Relaxed structures: Mn3Ga

In Mn3Ga, every Mn atom was replaced by V or Mo. Each began in the structure of Mn3Ga, and the atoms and the lattice relaxed within its symmetry.

Mo3Ga (Pm-3n), held on the lattice of Mn3Ga, relaxed in PBEsol:
{"group": "Pm-3n", "cell": {"a": 4.459}, "sites": [["Ga", "2a", 0, 0, 0], ["Mo", "6c", 0, 0.5, 0.25]]}
